Crystal record: HfIr3Rh3As4 (Amm2)

The starting structure is that of ScRh6P4 (P-6), with P replaced by As and Sc replaced by Hf and half of the Rh replaced by Ir in one ordered arrangement.

PBE: plane-wave DFT (GPAW), gave the structure
MACE-MPA-0: machine-learned potential, relaxed for itself

Computing times, on virtual CPUs of a shared server
Method | k-points | One run
PBE (GPAW) | 5×9×5 | 2.8 min on 6 CPUs
r2SCAN (VASP) | 5×9×5 | not given
MACE-MPA-0 | n/a | under 1 s on 1 CPU
One run is the wall time to compute the 11-atom cell from scratch, at fixed geometry with those k-points, plus any analysis of its bands, orbitals and charges, which differs between methods.

The density of states is a broadened average over interpolated bands, and can be 20% or more from the value at the Fermi level itself. The k-mesh alone can make changes of about 3% in the density of states, so its trend here is hardly resolved.

data_HfIr3Rh3As4
_symmetry_space_group_name_H-M 'Amm2'
_symmetry_Int_Tables_number 38
_cell_length_a 3.738
_cell_length_b 7.314
_cell_length_c 12.81
_cell_angle_alpha 90
_cell_angle_beta 90
_cell_angle_gamma 90
loop_
_atom_site_label
_atom_site_fract_x
_atom_site_fract_y
_atom_site_fract_z
As1 0 0 0.3323
As2 0.5 0 0.8086
As3 0.5 0.2861 0.0958
Rh1 0 0.2973 0.2366
Rh2 0.5 0 0.1824
Hf1 0 0 0.995
Ir1 0 0 0.5313
Ir2 0.5 0.2252 0.4094

Formation energy (eV/atom): PBE gives −0.341, MACE-MPA-0 gives −0.363
Volume per atom (Å³): PBE gives 15.92, MACE-MPA-0 gives 15.89
Bulk modulus (GPa): MACE-MPA-0 gives 211
Density of states within 0.4 eV of E_F (states/eV per atom): PBE gives 0.51

It has no band gap in PBE, and the states at the Fermi level are mainly Rh d and Ir d. Local-orbital rev-vdW-DF2 in the program CP2K disagrees on the formation energy, giving −0.220 eV/atom.

At 0 K, MACE-MPA-0 finds a vibration that is very soft or unstable.